Crystal record: ZrNb2RuSi4 (Pm)

This crystal was built from ZrTi2IrSi4 (Pm; itself made from TiSi by substitution) by replacing Ti by Nb, then replacing Ir by Ru.

Method
We optimised the atoms and lattice with plane-wave PBEsol in VASP, keeping the symmetry. For comparison we relaxed it with the machine-learned potential PET-OMAD-S.

Computing times, on virtual CPUs of a shared server
Method | k-points | One run
PBEsol (VASP) | 8×10×6 | 3.1 min on 2 CPUs
MS2 (VASP) | 8×10×6 | 7 min on 4 CPUs
PET-OMAD-S | n/a | under 1 s on 1 CPU
One run is the wall time to compute the 8-atom cell from scratch, at fixed geometry with those k-points, plus any analysis of its bands, orbitals and charges, which differs between methods.

The density of states is a broadened average over interpolated bands, and can be 20% or more from the value at the Fermi level itself.

Structure
{"space_group": "Pm (No. 6)", "abc_angstrom": [4.995, 3.838, 6.309], "angles": [90, 92.51, 90], "sites": [["Si", "1b", 0.8327, 0.5, 0.5155], ["Si", "1a", 0.1541, 0, 0.4451], ["Si", "1a", 0.365, 0, 0.9648], ["Si", "1b", 0.6445, 0.5, 0.0734], ["Nb", "1b", 0.3586, 0.5, 0.6827], ["Nb", "1b", 0.1434, 0.5, 0.1788], ["Zr", "1a", 0.8683, 0, 0.8217], ["Ru", "1a", 0.6333, 0, 0.3178]]}

Stability
At 0 K, PET-OMAD-S finds no imaginary vibration in a supercell of 64 atoms.

Properties
Property | Method and value
Formation energy (eV/atom) | PBEsol gives −0.644, PET-OMAD-S gives −0.685
Volume per atom (Å³) | PBEsol gives 15.11, PET-OMAD-S gives 15.06
Bulk modulus (GPa) | PET-OMAD-S gives 176
Density of states at E_F (states/eV per atom) | PBEsol gives 0.59

It has no band gap in PBEsol, and the states at the Fermi level are mainly Nb d and Ru d. Local-orbital optB88-vdW in the program CP2K disagrees on the formation energy, giving −0.449 eV/atom.